Relaxed structures: Co2Ni3Al2

One point defect at a time was put into Co2Ni3Al2: Ni vacancy (next to 4 Al, 5 Co and 3 Ni); O interstitial. The perfect cell has 28 atoms. Its lattice was held, and the atoms relaxed.

A neutral Ni vacancy (next to 4 Al, 5 Co and 3 Ni) in Co2Ni3Al2 (C2/m), 28-atom cell, spin-polarized, relaxed in PBEsol:
27
Lattice="-0.962 3.6317 5.6605 -0.962 -3.6317 5.6605 7.6132 0 -0.2869" pbc="T T T"
Co 2.652 0 0.243
Al 5.857 0 1.689
Ni 3.306 0 2.675
Al 4.729 -1.821 3.511
Al 4.729 1.821 3.511
Al 0.906 0 3.654
Ni 6.237 0 4.148
Ni 2.436 -1.813 4.318
Ni 2.436 1.813 4.318
Co 3.956 0 5.132
Co 0.146 -1.788 5.254
Co 0.146 1.788 5.254
Co 5.593 -1.82 5.777
Co 5.593 1.82 5.777
Co 1.754 0 5.909
Ni 3.253 -1.833 6.705
Ni 3.253 1.833 6.705
Ni -0.556 0 6.847
Al 4.753 0 7.395
Al 0.904 -1.862 7.505
Al 0.904 1.862 7.505
Ni 6.16 -1.782 8.232
Ni 6.16 1.782 8.232
Ni 2.339 0 8.329
Al -0.03 0 9.299
Ni 5.304 0 9.939
Co 2.974 0 10.802

A neutral O interstitial in Co2Ni3Al2 (C2/m), 28-atom cell, spin-polarized, relaxed in PBEsol:
29
Lattice="-0.962 3.6317 5.6605 -0.962 -3.6317 5.6605 7.6132 0 -0.2869" pbc="T T T"
Co 2.67 0.014 0.251
Ni 0.418 0 1.197
Al 5.764 0.003 1.741
Ni 3.329 -0.002 2.668
Ni -0.472 -1.816 2.868
Ni -0.415 1.816 2.859
Al 4.863 1.816 3.358
Al 4.722 -1.816 3.537
Al 0.909 -0.034 3.644
Ni 6.252 -0.016 4.197
Ni 2.262 1.816 4.192
Ni 2.411 -1.816 4.328
O 3.997 1.816 4.959
Co 3.91 -0.076 5.148
Co 0.126 -1.816 5.288
Co 0.133 1.816 5.289
Co 5.554 -1.816 5.793
Co 1.708 -0.014 5.911
Co 5.626 1.816 5.861
Ni 3.237 -1.816 6.709
Ni 3.243 1.816 6.807
Ni -0.544 0 6.858
Al 4.802 -0.003 7.401
Al 0.959 -1.816 7.502
Al 0.952 1.816 7.533
Ni 2.367 0.002 8.329
Al -0.053 0.034 9.304
Ni 5.29 0.016 9.857
Co 2.948 0.076 10.808
